Relaxed structures: LiBiO3

In LiBiO3, every Li atom was replaced by K or Cu. Each began in the structure of LiBiO3, and the atoms and the lattice relaxed within its symmetry.

KBiO3 (R-3c), relaxed in PBE (Quantum ESPRESSO):
{"group": "R-3c", "cell": {"a": 6.049, "c": 14.563}, "sites": [["Bi", "6b", 0, 0, 0], ["K", "6a", 0, 0, 0.25], ["O", "18e", 0, 0.447, 0.75]]}
